Relaxed structures: PuRuB4

In PuRuB4, one Pu atom in 4 was replaced by Sc, Hf or W. All runs used one cell of 24 atoms, in which the atoms and the lattice relaxed.

Sc substituting for Pu in PuRuB4 (Cmmm), 1 in 4, spin-polarized, not the ground state, relaxed in PBEsol:
{"group": "Imm2", "cell": {"a": 6.897, "b": 7.285, "c": 9.316}, "sites": [["B", "4c", 0.2464, 0.5, 0.406], ["B", "4c", 0.2494, 0, 0.092], ["B", "8e", 0.2487, 0.2243, 0.1583], ["B", "8e", 0.249, 0.2778, 0.3409], ["B", "8e", 0.2493, 0.3776, 0.0014], ["Pu", "2a", 0, 0, 0.3004], ["Pu", "2a", 0, 0, 0.7011], ["Pu", "2b", 0, 0.5, 0.8], ["Ru", "4d", 0, 0.1832, 0.0003], ["Ru", "4d", 0, 0.3178, 0.5], ["Sc", "2b", 0, 0.5, 0.1999]]}

Sc substituting for Pu in PuRuB4 (Cmmm), 1 in 4, spin-polarized, not the ground state, relaxed in r2SCAN:
{"group": "Imm2", "cell": {"a": 7.024, "b": 7.336, "c": 9.366}, "sites": [["B", "4c", 0.2463, 0.5, 0.4067], ["B", "4c", 0.2498, 0.5, 0.5906], ["B", "8e", 0.2484, 0.2802, 0.3411], ["B", "8e", 0.2485, 0.3761, 0.0018], ["B", "8e", 0.2486, 0.2231, 0.1577], ["Pu", "2a", 0, 0, 0.3], ["Pu", "2a", 0, 0, 0.7005], ["Pu", "2b", 0, 0.5, 0.8008], ["Ru", "4d", 0, 0.1853, 0.0012], ["Ru", "4d", 0, 0.316, 0.5], ["Sc", "2b", 0, 0.5, 0.1994]]}

Hf substituting for Pu in PuRuB4 (Cmmm), 1 in 4, spin-polarized, not the ground state, relaxed in PBEsol:
{"group": "Imm2", "cell": {"a": 6.886, "b": 7.279, "c": 9.319}, "sites": [["B", "4c", 0.2471, 0.5, 0.406], ["B", "4c", 0.2491, 0, 0.0922], ["B", "8e", 0.2483, 0.2246, 0.1585], ["B", "8e", 0.2484, 0.2778, 0.3405], ["B", "8e", 0.2489, 0.3786, 0.0016], ["Hf", "2b", 0, 0.5, 0.2009], ["Pu", "2a", 0, 0, 0.3001], ["Pu", "2a", 0, 0, 0.7009], ["Pu", "2b", 0, 0.5, 0.7995], ["Ru", "4d", 0, 0.184, 0.0003], ["Ru", "4d", 0, 0.3175, 0.4997]]}

Hf substituting for Pu in PuRuB4 (Cmmm), 1 in 4, spin-polarized, not the ground state, relaxed in r2SCAN:
{"group": "Imm2", "cell": {"a": 7.01, "b": 7.329, "c": 9.365}, "sites": [["B", "4c", 0.247, 0.5, 0.4067], ["B", "4c", 0.2497, 0, 0.0909], ["B", "8e", 0.2478, 0.2802, 0.3405], ["B", "8e", 0.2482, 0.2233, 0.1581], ["B", "8e", 0.2483, 0.3775, 0.0021], ["Hf", "2b", 0, 0.5, 0.2005], ["Pu", "2a", 0, 0, 0.2997], ["Pu", "2a", 0, 0, 0.7002], ["Pu", "2b", 0, 0.5, 0.8], ["Ru", "4d", 0, 0.1869, 0.0014], ["Ru", "4d", 0, 0.3155, 0.4994]]}

W substituting for Pu in PuRuB4 (Cmmm), 1 in 4, spin-polarized, not the ground state, relaxed in PBEsol:
{"group": "Imm2", "cell": {"a": 6.812, "b": 7.258, "c": 9.299}, "sites": [["B", "4c", 0.2417, 0.5, 0.4038], ["B", "4c", 0.2483, 0, 0.0916], ["B", "8e", 0.2446, 0.2266, 0.1587], ["B", "8e", 0.2448, 0.2777, 0.339], ["B", "8e", 0.2454, 0.3801, 0.003], ["Pu", "2a", 0, 0, 0.3013], ["Pu", "2a", 0, 0, 0.7005], ["Pu", "2b", 0, 0.5, 0.7984], ["Ru", "4d", 0, 0.1833, 0.9992], ["Ru", "4d", 0, 0.3166, 0.5006], ["W", "2b", 0, 0.5, 0.2064]]}

W substituting for Pu in PuRuB4 (Cmmm), 1 in 4, spin-polarized, not the ground state, relaxed in r2SCAN:
{"group": "Imm2", "cell": {"a": 6.922, "b": 7.315, "c": 9.351}, "sites": [["B", "4c", 0.242, 0.5, 0.4049], ["B", "4c", 0.2488, 0, 0.0903], ["B", "8e", 0.2433, 0.2806, 0.3381], ["B", "8e", 0.2439, 0.3795, 0.0036], ["B", "8e", 0.2449, 0.2247, 0.1582], ["Pu", "2a", 0, 0, 0.3009], ["Pu", "2a", 0, 0, 0.7], ["Pu", "2b", 0, 0.5, 0.7984], ["Ru", "4d", 0, 0.186, 0.9998], ["Ru", "4d", 0, 0.3145, 0.5], ["W", "2b", 0, 0.5, 0.2109]]}
